InBSb2 (P3m1)

InBSb2 was derived from InGaSb2 (P3m1; itself made from GaN by substitution) by replacing Ga by B.

Method
Structure relaxed by PBEsol in the program VASP. Relaxed separately: the machine-learned potential PET-OMat-S and LDA (GPAW).

Computing times, on virtual CPUs of a shared server
Method | k-points | One run
PBEsol (VASP) | 10×10×5 | not given
LDA (GPAW) | 10×10×5 | 1.8 min on 2 CPUs
MS2 (VASP) | 10×10×5 | not given
PET-OMat-S | n/a | under 1 s on 1 CPU
One run is the wall time to compute the 4-atom cell from scratch, at fixed geometry with those k-points, plus any analysis of its bands, orbitals and charges, which differs between methods.

The density of states is a broadened average over interpolated bands, and can be 20% or more from the value at the Fermi level itself. The Fermi velocity is from interpolated bands, which at times puts it 10 to 20% too low.

Structure
data_InBSb2
_symmetry_space_group_name_H-M 'P3m1'
_symmetry_Int_Tables_number 156
_cell_length_a 4.042
_cell_length_b 4.042
_cell_length_c 7.153
_cell_angle_alpha 90
_cell_angle_beta 90
_cell_angle_gamma 120
loop_
_atom_site_label
_atom_site_fract_x
_atom_site_fract_y
_atom_site_fract_z
B1 0.3333 0.6667 0.5019
In1 0 0 0.0177
Sb1 0.3333 0.6667 0.8211
Sb2 0 0 0.4094

Properties
Property | Method and value
Formation energy (eV/atom) | PBEsol gives 0.451, PET-OMat-S gives 0.425, LDA gives 0.438
Volume per atom (Å³) | PBEsol gives 25.30, PET-OMat-S gives 25.78, LDA gives 24.36
Bulk modulus (GPa) | PET-OMat-S gives 48
Density of states at E_F (states/eV per atom) | PBEsol gives 0.25, LDA gives 0.23
Highest phonon at Γ (cm⁻¹) | PBEsol gives 512, PET-OMat-S gives 486
Mean Fermi velocity (10⁵ m/s) | PBEsol gives 5.1, LDA gives 5.1

It has no band gap in PBEsol.

Stability
At 0 K, PBEsol finds no imaginary vibration at the zone centre. In PBEsol it is unstable against its elements.